MoPH (P-6m2)

MoPH was built from MoAsF (P-6m2; itself made from MoS2 by substitution) by replacing As by P, then replacing F by H.

The geometry is from rev-vdW-DF2 (VASP, 520 eV cutoff) under symmetry constraints.

Computing times, on virtual CPUs of a shared server
Method | k-points | One run
rev-vdW-DF2 (VASP) | 14×14×3 | 73 s on 1 CPU
SCAN (VASP) | 14×14×3 | 4.3 min on 1 CPU
One run is the wall time to compute the 6-atom cell from scratch, at fixed geometry with those k-points, plus any analysis of its bands, orbitals and charges, which differs between methods.

The cell's proportions changed by 61% as it relaxed. The density of states is a broadened average over interpolated bands, and can be 20% or more from the value at the Fermi level itself. The formation energy's elemental references include orthorhombic P.

The crystal is hexagonal (P-6m2). Its primitive cell in JSON:
{"lattice_angstrom": [[3.0303, 0.0, 0.0], [-1.5151, 2.6243, 0.0], [0.0, 0.0, 8.4704]], "species": ["H", "H", "P", "P", "Mo", "Mo"], "fractional": [[0.6667, 0.3333, 0.397], [0.6667, 0.3333, 0.603], [0.3333, 0.6667, 0.2014], [0.3333, 0.6667, 0.7986], [0.6667, 0.3333, 0.0], [0.3333, 0.6667, 0.5]]}

Formation energy (eV/atom): rev-vdW-DF2 gives −0.107
Volume per atom (Å³): rev-vdW-DF2 gives 11.23
Density of states at E_F (states/eV per atom): rev-vdW-DF2 gives 0.31

It has no band gap in rev-vdW-DF2, and the states at the Fermi level are mainly Mo d.